Relaxed structures: C12H16Cl2AuN4O2

Hydrostatic pressure was applied to C12H16Cl2AuN4O2. The atoms and the lattice relaxed at each pressure.

C12H16Cl2AuN4O2 (P-1), relaxed in r2SCAN+D4:
{"group": "P-1", "cell": {"a": 3.816, "b": 7.948, "c": 12.448, "alpha": 87.9, "beta": 83.5, "gamma": 84.43}, "sites": [["Au", "1d", 0.5, 0, 0], ["C", "2i", 0.0845, 0.2039, 0.4222], ["C", "2i", 0.1873, 0.2982, 0.5145], ["C", "2i", 0.3685, 0.2347, 0.6887], ["C", "2i", 0.4035, 0.1178, 0.775], ["C", "2i", 0.4409, 0.6682, 0.1243], ["C", "2i", 0.4785, 0.5569, 0.2111], ["Cl", "2i", 0.0787, 0.2111, 0.1077], ["H", "2i", 0.0043, 0.2937, 0.3592], ["H", "2i", 0.0282, 0.6136, 0.4504], ["H", "2i", 0.1345, 0.8713, 0.5514], ["H", "2i", 0.3061, 0.1192, 0.3873], ["H", "2i", 0.3486, 0.9873, 0.7709], ["H", "2i", 0.362, 0.6322, 0.0483], ["H", "2i", 0.4162, 0.3682, 0.4899], ["H", "2i", 0.4296, 0.4258, 0.2043], ["N", "2i", 0.4247, 0.3956, 0.6953], ["N", "2i", 0.4961, 0.1697, 0.8668], ["O", "2i", 0.2727, 0.1753, 0.5987]]}

C12H16Cl2AuN4O2 (P-1), at 2 GPa, relaxed in r2SCAN+D3(BJ):
{"group": "P-1", "cell": {"a": 3.566, "b": 7.716, "c": 12.208, "alpha": 86.49, "beta": 83.65, "gamma": 84.2}, "sites": [["Au", "1d", 0.5, 0, 0], ["C", "2i", 0.0708, 0.1972, 0.4084], ["C", "2i", 0.1747, 0.2961, 0.5006], ["C", "2i", 0.3678, 0.2358, 0.6794], ["C", "2i", 0.4038, 0.1178, 0.7702], ["C", "2i", 0.4447, 0.6572, 0.131], ["C", "2i", 0.4869, 0.5447, 0.2222], ["Cl", "2i", 0.0708, 0.2244, 0.1063], ["H", "2i", 0.0317, 0.7111, 0.6554], ["H", "2i", 0.0625, 0.618, 0.4643], ["H", "2i", 0.149, 0.8869, 0.5624], ["H", "2i", 0.3139, 0.1165, 0.3719], ["H", "2i", 0.3483, 0.9827, 0.7696], ["H", "2i", 0.3653, 0.6176, 0.0541], ["H", "2i", 0.4101, 0.3734, 0.4741], ["H", "2i", 0.442, 0.4087, 0.2177], ["N", "2i", 0.4175, 0.4031, 0.6831], ["N", "2i", 0.4959, 0.1747, 0.863], ["O", "2i", 0.2786, 0.1714, 0.5881]]}

C12H16Cl2AuN4O2 (P-1), at 2 GPa, relaxed in rVV10:
{"group": "P-1", "cell": {"a": 3.587, "b": 7.753, "c": 12.264, "alpha": 86.79, "beta": 83.22, "gamma": 84.21}, "sites": [["Au", "1d", 0.5, 0, 0], ["C", "2i", 0.0778, 0.1965, 0.406], ["C", "2i", 0.1759, 0.2963, 0.4988], ["C", "2i", 0.3676, 0.2364, 0.6788], ["C", "2i", 0.3994, 0.1187, 0.7697], ["C", "2i", 0.4414, 0.6567, 0.1314], ["C", "2i", 0.4812, 0.5442, 0.2225], ["Cl", "2i", 0.0557, 0.2302, 0.1083], ["H", "2i", 0.0246, 0.7121, 0.6579], ["H", "2i", 0.0639, 0.6184, 0.4658], ["H", "2i", 0.1408, 0.8893, 0.5656], ["H", "2i", 0.3245, 0.1171, 0.369], ["H", "2i", 0.3381, 0.984, 0.7692], ["H", "2i", 0.3596, 0.6172, 0.0546], ["H", "2i", 0.4115, 0.3741, 0.4728], ["H", "2i", 0.4323, 0.4086, 0.2176], ["N", "2i", 0.4217, 0.4039, 0.6825], ["N", "2i", 0.4942, 0.1752, 0.8627], ["O", "2i", 0.278, 0.1711, 0.5871]]}

C12H16Cl2AuN4O2 (P-1), at 2 GPa, relaxed in r2SCAN+D4:
{"group": "P-1", "cell": {"a": 3.579, "b": 7.73, "c": 12.222, "alpha": 86.6, "beta": 83.56, "gamma": 84.27}, "sites": [["Au", "1d", 0.5, 0, 0], ["C", "2i", 0.0729, 0.1982, 0.4094], ["C", "2i", 0.1763, 0.2964, 0.5018], ["C", "2i", 0.3684, 0.2358, 0.6801], ["C", "2i", 0.4045, 0.1178, 0.7706], ["C", "2i", 0.4437, 0.658, 0.1305], ["C", "2i", 0.4859, 0.5456, 0.2213], ["Cl", "2i", 0.0711, 0.2236, 0.1065], ["H", "2i", 0.0289, 0.71, 0.6541], ["H", "2i", 0.0598, 0.6177, 0.4629], ["H", "2i", 0.1466, 0.8859, 0.5617], ["H", "2i", 0.3151, 0.1178, 0.3727], ["H", "2i", 0.349, 0.983, 0.7696], ["H", "2i", 0.3641, 0.6186, 0.0537], ["H", "2i", 0.4114, 0.3735, 0.4756], ["H", "2i", 0.4408, 0.4099, 0.2165], ["N", "2i", 0.4183, 0.4026, 0.6841], ["N", "2i", 0.4966, 0.1743, 0.8633], ["O", "2i", 0.2788, 0.1716, 0.589]]}

C12H16Cl2AuN4O2 (P-1), at 2 GPa, relaxed in HSE06+D3(BJ):
{"group": "P-1", "cell": {"a": 3.61, "b": 7.707, "c": 12.159, "alpha": 87.33, "beta": 83.9, "gamma": 84.55}, "sites": [["Au", "1d", 0.5, 0, 0], ["C", "2i", 0.0779, 0.1994, 0.4088], ["C", "2i", 0.1805, 0.2966, 0.503], ["C", "2i", 0.369, 0.2363, 0.681], ["C", "2i", 0.4019, 0.1183, 0.771], ["C", "2i", 0.4417, 0.6591, 0.1279], ["C", "2i", 0.4811, 0.5462, 0.218], ["Cl", "2i", 0.0656, 0.2198, 0.1069], ["H", "2i", 0.0203, 0.7081, 0.6544], ["H", "2i", 0.0527, 0.6166, 0.4621], ["H", "2i", 0.141, 0.8848, 0.564], ["H", "2i", 0.3172, 0.1188, 0.3718], ["H", "2i", 0.3436, 0.9836, 0.7688], ["H", "2i", 0.3604, 0.6204, 0.0504], ["H", "2i", 0.4138, 0.3738, 0.4772], ["H", "2i", 0.433, 0.4107, 0.212], ["N", "2i", 0.4228, 0.4022, 0.6868], ["N", "2i", 0.4951, 0.174, 0.8643], ["O", "2i", 0.279, 0.1731, 0.589]]}

C12H16Cl2AuN4O2 (P-1), at 4 GPa, relaxed in r2SCAN+D3(BJ):
{"group": "P-1", "cell": {"a": 3.442, "b": 7.575, "c": 12.121, "alpha": 86.42, "beta": 83.35, "gamma": 83.74}, "sites": [["Au", "1d", 0.5, 0, 0], ["C", "2i", 0.0838, 0.1981, 0.4028], ["C", "2i", 0.1824, 0.2964, 0.4972], ["C", "2i", 0.3778, 0.2345, 0.6767], ["C", "2i", 0.4061, 0.1166, 0.7693], ["C", "2i", 0.4402, 0.653, 0.1322], ["C", "2i", 0.4794, 0.5401, 0.2251], ["Cl", "2i", 0.0605, 0.2324, 0.106], ["H", "2i", 0.0457, 0.7074, 0.6572], ["H", "2i", 0.0684, 0.6196, 0.4661], ["H", "2i", 0.123, 0.8971, 0.5684], ["H", "2i", 0.3441, 0.9797, 0.7705], ["H", "2i", 0.3443, 0.1275, 0.3612], ["H", "2i", 0.3604, 0.6117, 0.055], ["H", "2i", 0.4198, 0.3782, 0.4715], ["H", "2i", 0.4329, 0.4019, 0.2215], ["N", "2i", 0.4274, 0.4049, 0.6798], ["N", "2i", 0.4969, 0.1763, 0.8626], ["O", "2i", 0.2964, 0.1682, 0.5842]]}

C12H16Cl2AuN4O2 (P-1), at 4 GPa, relaxed in rVV10:
{"group": "P-1", "cell": {"a": 3.465, "b": 7.624, "c": 12.183, "alpha": 86.67, "beta": 83.34, "gamma": 83.54}, "sites": [["Au", "1d", 0.5, 0, 0], ["C", "2i", 0.0848, 0.1969, 0.4], ["C", "2i", 0.1788, 0.296, 0.4948], ["C", "2i", 0.3746, 0.2347, 0.6757], ["C", "2i", 0.3981, 0.1174, 0.7686], ["C", "2i", 0.4399, 0.6531, 0.1329], ["C", "2i", 0.4754, 0.5406, 0.2259], ["Cl", "2i", 0.0489, 0.2372, 0.1075], ["H", "2i", 0.0476, 0.709, 0.6598], ["H", "2i", 0.0742, 0.6204, 0.4686], ["H", "2i", 0.1182, 0.9001, 0.572], ["H", "2i", 0.3303, 0.9814, 0.7699], ["H", "2i", 0.3482, 0.1282, 0.3577], ["H", "2i", 0.3583, 0.6118, 0.0556], ["H", "2i", 0.4154, 0.378, 0.4697], ["H", "2i", 0.4234, 0.4032, 0.2221], ["N", "2i", 0.4299, 0.4049, 0.6786], ["N", "2i", 0.4918, 0.1767, 0.8621], ["O", "2i", 0.2926, 0.1676, 0.5827]]}

C12H16Cl2AuN4O2 (P-1), at 4 GPa, relaxed in r2SCAN+D4:
{"group": "P-1", "cell": {"a": 3.451, "b": 7.587, "c": 12.128, "alpha": 86.43, "beta": 83.37, "gamma": 83.71}, "sites": [["Au", "1d", 0.5, 0, 0], ["C", "2i", 0.0844, 0.1984, 0.4032], ["C", "2i", 0.1827, 0.2964, 0.4976], ["C", "2i", 0.3776, 0.2345, 0.6769], ["C", "2i", 0.406, 0.1167, 0.7695], ["C", "2i", 0.4406, 0.6535, 0.1321], ["C", "2i", 0.4796, 0.5408, 0.2249], ["Cl", "2i", 0.0611, 0.2319, 0.1061], ["H", "2i", 0.045, 0.707, 0.6567], ["H", "2i", 0.0675, 0.6196, 0.4658], ["H", "2i", 0.1218, 0.8968, 0.5683], ["H", "2i", 0.3442, 0.98, 0.7705], ["H", "2i", 0.3445, 0.1281, 0.3614], ["H", "2i", 0.3611, 0.6123, 0.0549], ["H", "2i", 0.4196, 0.3779, 0.472], ["H", "2i", 0.4331, 0.4028, 0.2212], ["N", "2i", 0.4274, 0.4045, 0.68], ["N", "2i", 0.4966, 0.1761, 0.8627], ["O", "2i", 0.2959, 0.1683, 0.5845]]}

C12H16Cl2AuN4O2 (P-1), at 4 GPa, relaxed in HSE06+D3(BJ):
{"group": "P-1", "cell": {"a": 3.469, "b": 7.564, "c": 12.065, "alpha": 86.91, "beta": 83.57, "gamma": 84.2}, "sites": [["Au", "1d", 0.5, 0, 0], ["C", "2i", 0.0865, 0.1988, 0.4027], ["C", "2i", 0.1839, 0.2964, 0.4984], ["C", "2i", 0.3757, 0.2355, 0.6776], ["C", "2i", 0.4039, 0.1174, 0.7697], ["C", "2i", 0.4394, 0.6539, 0.1303], ["C", "2i", 0.4782, 0.5405, 0.2223], ["Cl", "2i", 0.0568, 0.2283, 0.1062], ["H", "2i", 0.0379, 0.7065, 0.6575], ["H", "2i", 0.0645, 0.6189, 0.4657], ["H", "2i", 0.121, 0.8962, 0.5698], ["H", "2i", 0.3414, 0.9805, 0.7696], ["H", "2i", 0.3443, 0.1278, 0.3614], ["H", "2i", 0.3579, 0.6132, 0.0525], ["H", "2i", 0.4198, 0.3786, 0.4729], ["H", "2i", 0.4303, 0.4024, 0.2175], ["N", "2i", 0.4279, 0.4049, 0.6822], ["N", "2i", 0.4962, 0.1761, 0.8632], ["O", "2i", 0.2929, 0.1702, 0.5846]]}

C12H16Cl2AuN4O2 (P-1), at 8 GPa, relaxed in r2SCAN+D3(BJ):
{"group": "P-1", "cell": {"a": 3.291, "b": 7.386, "c": 11.973, "alpha": 86.41, "beta": 84.17, "gamma": 82.04}, "sites": [["Au", "1d", 0.5, 0, 0], ["C", "2i", 0.0957, 0.1961, 0.3922], ["C", "2i", 0.1859, 0.294, 0.4897], ["C", "2i", 0.3878, 0.2304, 0.6715], ["C", "2i", 0.3961, 0.1146, 0.7676], ["C", "2i", 0.4405, 0.6488, 0.1343], ["C", "2i", 0.4683, 0.5368, 0.2305], ["Cl", "2i", 0.0499, 0.2439, 0.1047], ["H", "2i", 0.0788, 0.9149, 0.5808], ["H", "2i", 0.0798, 0.7078, 0.6626], ["H", "2i", 0.0841, 0.6235, 0.4726], ["H", "2i", 0.3177, 0.9772, 0.7718], ["H", "2i", 0.361, 0.6052, 0.056], ["H", "2i", 0.3757, 0.142, 0.3443], ["H", "2i", 0.4139, 0.3966, 0.2285], ["H", "2i", 0.4203, 0.3817, 0.4658], ["N", "2i", 0.4434, 0.4041, 0.6732], ["N", "2i", 0.4853, 0.1785, 0.8619], ["O", "2i", 0.3207, 0.1613, 0.5766]]}

C12H16Cl2AuN4O2 (P-1), at 8 GPa, relaxed in rVV10:
{"group": "P-1", "cell": {"a": 3.316, "b": 7.431, "c": 12.059, "alpha": 86.56, "beta": 83.92, "gamma": 82.12}, "sites": [["Au", "1d", 0.5, 0, 0], ["C", "2i", 0.0979, 0.1953, 0.3911], ["C", "2i", 0.184, 0.2939, 0.4888], ["C", "2i", 0.3852, 0.2308, 0.6714], ["C", "2i", 0.3919, 0.1153, 0.7673], ["C", "2i", 0.4389, 0.6486, 0.1349], ["C", "2i", 0.4647, 0.5369, 0.2309], ["Cl", "2i", 0.0391, 0.2484, 0.1057], ["H", "2i", 0.0734, 0.9173, 0.5824], ["H", "2i", 0.0794, 0.7094, 0.6633], ["H", "2i", 0.087, 0.624, 0.4737], ["H", "2i", 0.3108, 0.9782, 0.7715], ["H", "2i", 0.3573, 0.6049, 0.0568], ["H", "2i", 0.3792, 0.1433, 0.3426], ["H", "2i", 0.4055, 0.3972, 0.2289], ["H", "2i", 0.4189, 0.3815, 0.4653], ["N", "2i", 0.4448, 0.4046, 0.6728], ["N", "2i", 0.4838, 0.1789, 0.8616], ["O", "2i", 0.3162, 0.1608, 0.5764]]}

C12H16Cl2AuN4O2 (P-1), at 8 GPa, relaxed in r2SCAN+D4:
{"group": "P-1", "cell": {"a": 3.297, "b": 7.394, "c": 11.978, "alpha": 86.42, "beta": 84.11, "gamma": 82.08}, "sites": [["Au", "1d", 0.5, 0, 0], ["C", "2i", 0.0955, 0.1965, 0.3927], ["C", "2i", 0.1864, 0.2941, 0.4903], ["C", "2i", 0.3879, 0.2305, 0.6718], ["C", "2i", 0.3965, 0.1148, 0.7678], ["C", "2i", 0.4407, 0.6492, 0.1342], ["C", "2i", 0.4682, 0.5373, 0.2303], ["Cl", "2i", 0.0496, 0.2435, 0.1049], ["H", "2i", 0.0793, 0.7073, 0.6619], ["H", "2i", 0.0795, 0.9143, 0.5804], ["H", "2i", 0.0828, 0.6232, 0.4721], ["H", "2i", 0.3189, 0.9773, 0.7717], ["H", "2i", 0.3614, 0.6055, 0.056], ["H", "2i", 0.3747, 0.1424, 0.3446], ["H", "2i", 0.4137, 0.3972, 0.2282], ["H", "2i", 0.4211, 0.3814, 0.4663], ["N", "2i", 0.4436, 0.404, 0.6735], ["N", "2i", 0.4856, 0.1784, 0.8621], ["O", "2i", 0.3199, 0.1615, 0.5771]]}

C12H16Cl2AuN4O2 (P-1), at 8 GPa, relaxed in HSE06+D3(BJ):
{"group": "P-1", "cell": {"a": 3.305, "b": 7.365, "c": 11.918, "alpha": 86.85, "beta": 84.22, "gamma": 82.68}, "sites": [["Au", "1d", 0.5, 0, 0], ["C", "2i", 0.0948, 0.1971, 0.3925], ["C", "2i", 0.1864, 0.2943, 0.4911], ["C", "2i", 0.3852, 0.2316, 0.6722], ["C", "2i", 0.3949, 0.1154, 0.7679], ["C", "2i", 0.4382, 0.6492, 0.1327], ["C", "2i", 0.4661, 0.5366, 0.2282], ["Cl", "2i", 0.045, 0.2403, 0.105], ["H", "2i", 0.0769, 0.7065, 0.6622], ["H", "2i", 0.0812, 0.6224, 0.4719], ["H", "2i", 0.0818, 0.914, 0.5813], ["H", "2i", 0.3173, 0.9773, 0.771], ["H", "2i", 0.3561, 0.6061, 0.054], ["H", "2i", 0.3723, 0.1429, 0.3443], ["H", "2i", 0.41, 0.3961, 0.2253], ["H", "2i", 0.4215, 0.3822, 0.4671], ["N", "2i", 0.4441, 0.4046, 0.6753], ["N", "2i", 0.4867, 0.1785, 0.8624], ["O", "2i", 0.3147, 0.1633, 0.5772]]}
